Relaxed structures: PdPtS2

Films of PdPtS2 with (100) faces were cut to different thicknesses. Each has the bulk's composition, and bare surfaces. Indices refer to the conventional cell of the ordered crystal (P2/m). On the tetragonal axes of the simpler crystal in which Pd and Pt aren't told apart, (100) is of the type {101}. The in-plane lattice was held at the bulk's, and all atoms relaxed.

The (100) surface of PdPtS2 (P2/m), 9.2 Å film, relaxed in PBE (Quantum ESPRESSO):
12
Lattice="7.0817 0 0 0 3.5357 0 0 0 20.6693" pbc="T T F"
S 4.939 0 6.584
Pd 7.069 0 7.359
Pt 3.655 1.768 7.383
S 2.279 0 8.037
S 6.641 0 9.596
Pt 1.74 0 10.335
Pd 5.281 1.768 10.335
S 3.92 0 11.074
S 1.201 0 12.632
Pd 3.492 0 13.31
Pt 6.907 1.768 13.287
S 5.622 0 14.085

The (100) surface of PdPtS2 (P2/m), 15.3 Å film, relaxed in PBE (Quantum ESPRESSO):
20
Lattice="7.0817 0 0 0 3.5357 0 0 0 26.7974" pbc="T T F"
S 4.951 0 6.6
Pd 0.007 0 7.35
Pt 3.682 1.768 7.425
S 2.289 0 8.05
S 6.627 0 9.58
Pd 5.232 1.768 10.234
Pt 1.732 0 10.329
S 3.922 0 11.084
S 1.269 0 12.631
Pd 3.5 0 13.399
Pt 7.041 1.768 13.399
S 5.731 0 14.166
S 3.078 0 15.714
Pt 5.268 0 16.468
Pd 1.768 1.768 16.564
S 0.373 0 17.217
S 4.711 0 18.747
Pd 6.993 0 19.447
Pt 3.318 1.768 19.373
S 2.048 0 20.198

The (100) surface of PdPtS2 (P2/m), 21.4 Å film, relaxed in PBE (Quantum ESPRESSO):
28
Lattice="7.0817 0 0 0 3.5357 0 0 0 32.9256" pbc="T T F"
S 4.938 0 6.598
Pd 7.076 0 7.347
Pt 3.669 1.768 7.426
S 2.275 0 8.05
S 6.615 0 9.577
Pd 5.217 1.768 10.217
Pt 1.721 0 10.329
S 3.914 0 11.072
S 1.272 0 12.637
Pd 3.505 0 13.389
Pt 7.054 1.768 13.427
S 5.73 0 14.175
S 3.066 0 15.693
Pt 5.26 0 16.463
Pd 1.719 1.768 16.463
S 0.373 0 17.232
S 4.79 0 18.75
Pd 7.016 0 19.537
Pt 3.467 1.768 19.499
S 2.167 0 20.288
S 6.607 0 21.854
Pt 1.718 0 22.597
Pd 5.304 1.768 22.709
S 3.905 0 23.348
S 1.164 0 24.876
Pt 6.852 1.768 25.5
Pd 3.444 0 25.578
S 5.583 0 26.327
